Relaxed structures: Cu6Si

In Cu6Si, every Cu atom was replaced by Li, Mn, Ag or Au. Each began in the structure of Cu6Si, and the atoms and the lattice relaxed within its symmetry.

Cu6Si (R-3m), unstable to distortion according to a learned potential, relaxed in r2SCAN (our DFT code):
{"group": "R-3m", "cell": {"a": 4.03, "c": 17.281}, "sites": [["Cu", "6c", 0, 0, 0.1407], ["Cu", "6c", 0, 0, 0.2869], ["Cu", "6c", 0, 0, 0.4298], ["Si", "3a", 0, 0, 0]]}

Cu6Si (R-3m), unstable to distortion according to a learned potential, relaxed in PBEsol (VASP):
{"group": "R-3m", "cell": {"a": 4.024, "c": 17.252}, "sites": [["Cu", "6c", 0, 0, 0.141], ["Cu", "6c", 0, 0, 0.2868], ["Cu", "6c", 0, 0, 0.4299], ["Si", "3a", 0, 0, 0]]}

Cu6Si (R-3m), unstable to distortion according to a learned potential, relaxed in LDA (our DFT code):
{"group": "R-3m", "cell": {"a": 3.973, "c": 17.03}, "sites": [["Cu", "6c", 0, 0, 0.1411], ["Cu", "6c", 0, 0, 0.2867], ["Cu", "6c", 0, 0, 0.4299], ["Si", "3a", 0, 0, 0]]}

Cu6Si (R-3m), unstable to distortion according to a learned potential, relaxed in r2SCAN+rVV10 (our DFT code):
{"group": "R-3m", "cell": {"a": 4.015, "c": 17.216}, "sites": [["Cu", "6c", 0, 0, 0.1408], ["Cu", "6c", 0, 0, 0.2868], ["Cu", "6c", 0, 0, 0.4298], ["Si", "3a", 0, 0, 0]]}

Cu6Si (R-3m), unstable to distortion according to a learned potential, relaxed in HSE06 (our DFT code):
{"group": "R-3m", "cell": {"a": 4.082, "c": 17.494}, "sites": [["Cu", "6c", 0, 0, 0.1403], ["Cu", "6c", 0, 0, 0.2875], ["Cu", "6c", 0, 0, 0.4296], ["Si", "3a", 0, 0, 0]]}

Cu6Si (R-3m), unstable to distortion according to a learned potential, relaxed in HSEsol (our DFT code):
{"group": "R-3m", "cell": {"a": 4.032, "c": 17.266}, "sites": [["Cu", "6c", 0, 0, 0.1406], ["Cu", "6c", 0, 0, 0.2873], ["Cu", "6c", 0, 0, 0.4296], ["Si", "3a", 0, 0, 0]]}

Li6Si (R-3m), relaxed in r2SCAN (our DFT code):
{"group": "R-3m", "cell": {"a": 4.469, "c": 20.206}, "sites": [["Li", "6c", 0, 0, 0.1297], ["Li", "6c", 0, 0, 0.2906], ["Li", "6c", 0, 0, 0.4121], ["Si", "3a", 0, 0, 0]]}

Li6Si (R-3m), relaxed in PBEsol (VASP):
{"group": "R-3m", "cell": {"a": 4.429, "c": 19.904}, "sites": [["Li", "6c", 0, 0, 0.131], ["Li", "6c", 0, 0, 0.2901], ["Li", "6c", 0, 0, 0.4132], ["Si", "3a", 0, 0, 0]]}

Li6Si (R-3m), relaxed in LDA (our DFT code):
{"group": "R-3m", "cell": {"a": 4.352, "c": 19.59}, "sites": [["Li", "6c", 0, 0, 0.1311], ["Li", "6c", 0, 0, 0.2899], ["Li", "6c", 0, 0, 0.4127], ["Si", "3a", 0, 0, 0]]}

Li6Si (R-3m), relaxed in r2SCAN+rVV10 (our DFT code):
{"group": "R-3m", "cell": {"a": 4.464, "c": 20.155}, "sites": [["Li", "6c", 0, 0, 0.13], ["Li", "6c", 0, 0, 0.2905], ["Li", "6c", 0, 0, 0.4123], ["Si", "3a", 0, 0, 0]]}

Li6Si (R-3m), relaxed in HSE06 (our DFT code):
{"group": "R-3m", "cell": {"a": 4.443, "c": 20.282}, "sites": [["Li", "6c", 0, 0, 0.1284], ["Li", "6c", 0, 0, 0.2907], ["Li", "6c", 0, 0, 0.4096], ["Si", "3a", 0, 0, 0]]}

Li6Si (R-3m), relaxed in HSEsol (our DFT code):
{"group": "R-3m", "cell": {"a": 4.428, "c": 20.24}, "sites": [["Li", "6c", 0, 0, 0.1284], ["Li", "6c", 0, 0, 0.2907], ["Li", "6c", 0, 0, 0.4093], ["Si", "3a", 0, 0, 0]]}

Mn6Si (R-3m), spin-polarized, relaxed in PBEsol (VASP):
{"group": "R-3m", "cell": {"a": 3.906, "c": 16.962}, "sites": [["Mn", "6c", 0, 0, 0.1444], ["Mn", "6c", 0, 0, 0.2835], ["Mn", "6c", 0, 0, 0.427], ["Si", "3a", 0, 0, 0]]}

Mn6Si (R-3m), spin-polarized, relaxed in LDA (our DFT code):
{"group": "R-3m", "cell": {"a": 3.865, "c": 16.68}, "sites": [["Mn", "6c", 0, 0, 0.1438], ["Mn", "6c", 0, 0, 0.2846], ["Mn", "6c", 0, 0, 0.4285], ["Si", "3a", 0, 0, 0]]}

Mn6Si (R-3m), spin-polarized, relaxed in r2SCAN+rVV10 (our DFT code) (doubtful):
{"group": "R-3m", "cell": {"a": 4.318, "c": 18.499}, "sites": [["Mn", "6c", 0, 0, 0.141], ["Mn", "6c", 0, 0, 0.2872], ["Mn", "6c", 0, 0, 0.4305], ["Si", "3a", 0, 0, 0]]}

Mn6Si (R-3m), spin-polarized, relaxed in HSE06 (our DFT code) (doubtful):
{"group": "R-3m", "cell": {"a": 4.489, "c": 19.491}, "sites": [["Mn", "6c", 0, 0, 0.1412], ["Mn", "6c", 0, 0, 0.2854], ["Mn", "6c", 0, 0, 0.4309], ["Si", "3a", 0, 0, 0]]}

Mn6Si (R-3m), spin-polarized, relaxed in HSEsol (our DFT code) (doubtful):
{"group": "R-3m", "cell": {"a": 4.418, "c": 19.156}, "sites": [["Mn", "6c", 0, 0, 0.1412], ["Mn", "6c", 0, 0, 0.2855], ["Mn", "6c", 0, 0, 0.4305], ["Si", "3a", 0, 0, 0]]}

Ag6Si (R-3m), unstable to distortion according to a learned potential, relaxed in PBEsol (VASP):
{"group": "R-3m", "cell": {"a": 4.526, "c": 19.4}, "sites": [["Ag", "6c", 0, 0, 0.1396], ["Ag", "6c", 0, 0, 0.2886], ["Ag", "6c", 0, 0, 0.43], ["Si", "3a", 0, 0, 0]]}

Ag6Si (R-3m), unstable to distortion according to a learned potential, relaxed in LDA (our DFT code):
{"group": "R-3m", "cell": {"a": 4.476, "c": 19.174}, "sites": [["Ag", "6c", 0, 0, 0.1397], ["Ag", "6c", 0, 0, 0.2884], ["Ag", "6c", 0, 0, 0.43], ["Si", "3a", 0, 0, 0]]}

Ag6Si (R-3m), unstable to distortion according to a learned potential, relaxed in r2SCAN+rVV10 (our DFT code):
{"group": "R-3m", "cell": {"a": 4.551, "c": 19.53}, "sites": [["Ag", "6c", 0, 0, 0.1396], ["Ag", "6c", 0, 0, 0.2887], ["Ag", "6c", 0, 0, 0.4301], ["Si", "3a", 0, 0, 0]]}

Ag6Si (R-3m), unstable to distortion according to a learned potential, relaxed in HSE06 (our DFT code):
{"group": "R-3m", "cell": {"a": 4.599, "c": 19.809}, "sites": [["Ag", "6c", 0, 0, 0.1392], ["Ag", "6c", 0, 0, 0.2888], ["Ag", "6c", 0, 0, 0.43], ["Si", "3a", 0, 0, 0]]}

Ag6Si (R-3m), unstable to distortion according to a learned potential, relaxed in HSEsol (our DFT code):
{"group": "R-3m", "cell": {"a": 4.531, "c": 19.518}, "sites": [["Ag", "6c", 0, 0, 0.1395], ["Ag", "6c", 0, 0, 0.2886], ["Ag", "6c", 0, 0, 0.43], ["Si", "3a", 0, 0, 0]]}

Au6Si (R-3m), unstable to distortion according to a learned potential, relaxed in PBEsol (VASP):
{"group": "R-3m", "cell": {"a": 4.582, "c": 19.421}, "sites": [["Au", "6c", 0, 0, 0.1383], ["Au", "6c", 0, 0, 0.2886], ["Au", "6c", 0, 0, 0.43], ["Si", "3a", 0, 0, 0]]}

Au6Si (R-3m), unstable to distortion according to a learned potential, relaxed in LDA (our DFT code):
{"group": "R-3m", "cell": {"a": 4.547, "c": 19.273}, "sites": [["Au", "6c", 0, 0, 0.1385], ["Au", "6c", 0, 0, 0.2885], ["Au", "6c", 0, 0, 0.43], ["Si", "3a", 0, 0, 0]]}

Au6Si (R-3m), unstable to distortion according to a learned potential, relaxed in r2SCAN+rVV10 (our DFT code):
{"group": "R-3m", "cell": {"a": 4.613, "c": 19.442}, "sites": [["Au", "6c", 0, 0, 0.1373], ["Au", "6c", 0, 0, 0.2884], ["Au", "6c", 0, 0, 0.4302], ["Si", "3a", 0, 0, 0]]}

Au6Si (R-3m), unstable to distortion according to a learned potential, relaxed in HSE06 (our DFT code):
{"group": "R-3m", "cell": {"a": 4.628, "c": 19.606}, "sites": [["Au", "6c", 0, 0, 0.1376], ["Au", "6c", 0, 0, 0.2883], ["Au", "6c", 0, 0, 0.43], ["Si", "3a", 0, 0, 0]]}

Au6Si (R-3m), unstable to distortion according to a learned potential, relaxed in HSEsol (our DFT code):
{"group": "R-3m", "cell": {"a": 4.577, "c": 19.405}, "sites": [["Au", "6c", 0, 0, 0.138], ["Au", "6c", 0, 0, 0.2882], ["Au", "6c", 0, 0, 0.4299], ["Si", "3a", 0, 0, 0]]}
